Relaxed structures: Ag3PtCu2Al10

In Ag3PtCu2Al10, every Ag atom was replaced by Rh, Ir or Au. Each began in the structure of Ag3PtCu2Al10, and the atoms and the lattice relaxed within its symmetry.

PtRh3Cu2Al10 (Amm2), relaxed in PBEsol (GPAW):
{"group": "Amm2", "cell": {"a": 5.876, "b": 6.87, "c": 11.091}, "sites": [["Al", "2a", 0, 0, 0.5016], ["Al", "2b", 0.5, 0, 0.4984], ["Al", "8f", 0.2516, 0.2265, 0.1277], ["Al", "8f", 0.2527, 0.2195, 0.8719], ["Cu", "2a", 0, 0, 0.999], ["Cu", "2b", 0.5, 0, 0.0034], ["Pt", "2a", 0, 0, 0.2688], ["Rh", "2a", 0, 0, 0.7316], ["Rh", "2b", 0.5, 0, 0.2683], ["Rh", "2b", 0.5, 0, 0.7305]]}

Ir3PtCu2Al10 (Amm2), relaxed in PBEsol (GPAW):
{"group": "Amm2", "cell": {"a": 5.786, "b": 7.067, "c": 10.992}, "sites": [["Al", "2a", 0, 0, 0.4986], ["Al", "2b", 0.5, 0, 0.5022], ["Al", "8f", 0.2514, 0.2288, 0.8725], ["Al", "8f", 0.2528, 0.2219, 0.1275], ["Cu", "2a", 0, 0, 0.0006], ["Cu", "2b", 0.5, 0, 0.9965], ["Ir", "2a", 0, 0, 0.267], ["Ir", "2b", 0.5, 0, 0.269], ["Ir", "2b", 0.5, 0, 0.7337], ["Pt", "2a", 0, 0, 0.7324]]}

PtAu3Cu2Al10 (Amm2), relaxed in PBEsol (GPAW):
{"group": "Amm2", "cell": {"a": 5.964, "b": 5.478, "c": 15.19}, "sites": [["Al", "2a", 0, 0, 0.5001], ["Al", "2b", 0.5, 0, 0.4988], ["Al", "8f", 0.2475, 0.2453, 0.8765], ["Al", "8f", 0.2497, 0.2484, 0.1225], ["Au", "2a", 0, 0, 0.2354], ["Au", "2b", 0.5, 0, 0.2637], ["Au", "2b", 0.5, 0, 0.7357], ["Cu", "2a", 0, 0, 0.0021], ["Cu", "2b", 0.5, 0, 0.9976], ["Pt", "2a", 0, 0, 0.7706]]}

PtRh3Cu2Al10 (Amm2), held on the lattice of Ag3PtCu2Al10, relaxed in r2SCAN (VASP):
{"group": "Amm2", "cell": {"a": 5.593, "b": 5.584, "c": 15.705}, "sites": [["Al", "2a", 0, 0, 0.5007], ["Al", "2b", 0.5, 0, 0.5016], ["Al", "8f", 0.2526, 0.2446, 0.1366], ["Al", "8f", 0.2532, 0.2494, 0.864], ["Cu", "2a", 0, 0, 0.9982], ["Cu", "2b", 0.5, 0, 0.9979], ["Pt", "2a", 0, 0, 0.76], ["Rh", "2a", 0, 0, 0.2397], ["Rh", "2b", 0.5, 0, 0.2606], ["Rh", "2b", 0.5, 0, 0.7388]]}

PtRh3Cu2Al10 (Amm2), held on the lattice of Ag3PtCu2Al10, relaxed in PBEsol (GPAW):
{"group": "Amm2", "cell": {"a": 5.6, "b": 5.605, "c": 15.598}, "sites": [["Al", "2a", 0, 0, 0.4991], ["Al", "2b", 0.5, 0, 0.4982], ["Al", "8f", 0.2525, 0.2435, 0.8635], ["Al", "8f", 0.2526, 0.2482, 0.1358], ["Cu", "2a", 0, 0, 0.0031], ["Cu", "2b", 0.5, 0, 0.0016], ["Pt", "2a", 0, 0, 0.2421], ["Rh", "2a", 0, 0, 0.7587], ["Rh", "2b", 0.5, 0, 0.2607], ["Rh", "2b", 0.5, 0, 0.7392]]}
